Crystal record: Hf3ZrSn2 (P-4m2)

Hf3ZrSn2 was derived from Sc3ZrSn2 (P-4m2) by replacing Sc by Hf.

Method
Structure relaxed by r2SCAN in our DFT code. Also run on that structure: the hybrid HSE06 (our DFT code). Relaxed separately: PBEsol (our DFT code) and the machine-learned potential PET-OMAD-S.

Computing times, on virtual CPUs of a shared Intel Xeon server
Method | k-points | One run
r2SCAN (our DFT code) | 9×9×5 | 3 min on 2 CPUs
r2SCAN (GPAW) | 9×9×5 | not given
PBEsol (our DFT code) | 9×9×5 | 53 s on 8 CPUs
SCAN (VASP) | 9×9×5 | not given
HSE06 (our DFT code) | 7×7×4 | 4.1 min on 4 CPUs
PET-OMAD-S | n/a | 1.2 s on 1 CPU
One run is the wall time to compute the 6-atom cell from scratch, at fixed geometry with those k-points, plus any analysis of its bands, orbitals and charges, which differs between methods.

HSE06 tends to make a metal's bands too wide and its moments too large, so a GGA is often nearer to measurement. The density of states is a broadened average over interpolated bands, and can be 20% or more from the value at the Fermi level itself.

Structure
data_Hf3ZrSn2
_symmetry_space_group_name_H-M 'P-4m2'
_symmetry_Int_Tables_number 115
_cell_length_a 4.145
_cell_length_b 4.145
_cell_length_c 7.852
_cell_angle_alpha 90
_cell_angle_beta 90
_cell_angle_gamma 90
loop_
_atom_site_label
_atom_site_fract_x
_atom_site_fract_y
_atom_site_fract_z
Hf1 0 0 0
Hf2 0 0.5 0.3479
Zr1 0.5 0.5 0
Sn1 0.5 0 0.2806

Stability
At 0 K, PET-OMAD-S finds almost no stiffness against one strain.

Properties
Property | Method and value
Formation energy (eV/atom) | r2SCAN gives −0.365, PBEsol gives −0.382, PET-OMAD-S gives −0.401
Volume per atom (Å³) | r2SCAN gives 22.48, PBEsol gives 21.82, PET-OMAD-S gives 21.98
Density of states at E_F (states/eV per atom) | r2SCAN gives 0.66, HSE06 gives 0.56, PBEsol gives 0.67

It has no band gap in r2SCAN, and the states at the Fermi level are mainly Hf d and Zr d. It has none in HSE06 either.